Orthorhombic Pd3Cu from first principles

Pd3Cu was derived from Pt3Cu (Pmmm; itself made from Pt by substitution) by replacing Pt by Pd.

We optimised the atoms and lattice with plane-wave PBE in Quantum ESPRESSO, keeping the symmetry. For comparison we relaxed it with the machine-learned potential PET-OMat-S and AM05 (VASP).

Computing times, on virtual CPUs of a shared server
Method | k-points | One run
PBE (Quantum ESPRESSO) | 13×9×7 | 83 s on 4 CPUs
AM05 (VASP) | 13×9×7 | not given
r2SCAN (VASP) | 13×9×7 | not given
PET-OMat-S | n/a | under 1 s on 1 CPU
One run is the wall time to compute the 4-atom cell from scratch, at fixed geometry with those k-points, plus any analysis of its bands, orbitals and charges, which differs between methods.

The density of states is a broadened average over interpolated bands, and can be 20% or more from the value at the Fermi level itself. The Fermi velocity is from interpolated bands, which at times puts it 10 to 20% too low.

data_Pd3Cu
_symmetry_space_group_name_H-M 'Pmmm'
_symmetry_Int_Tables_number 47
_cell_length_a 2.762
_cell_length_b 3.855
_cell_length_c 5.481
_cell_angle_alpha 90
_cell_angle_beta 90
_cell_angle_gamma 90
loop_
_atom_site_label
_atom_site_fract_x
_atom_site_fract_y
_atom_site_fract_z
Cu1 0.5 0.5 0.5
Pd1 0 0 0.257
Pd2 0.5 0.5 0

At 0 K, AM05 finds no imaginary vibration at the zone centre.

Property | PBE | PET-OMat-S | AM05
Formation energy (eV/atom) | −0.046 | −0.058 | −0.040
Volume per atom (Å³) | 14.59 | 14.53 | 13.79
Bulk modulus (GPa) | n/a | 156 | n/a
Density of states at E_F (states/eV per atom) | 1.44 | n/a | 1.39
Shear modulus (GPa) | n/a | 44 | n/a
Debye temperature from elasticity (K) | n/a | 277 | n/a
Highest phonon at Γ (cm⁻¹) | n/a | 210 | 231
Mean Fermi velocity (10⁵ m/s) | 2.3 | n/a | 2.4

It has no band gap in PBE, and the states at the Fermi level are mainly Pd d. Local-orbital PBEsol in the program SIESTA disagrees on the bulk modulus, giving 197 GPa.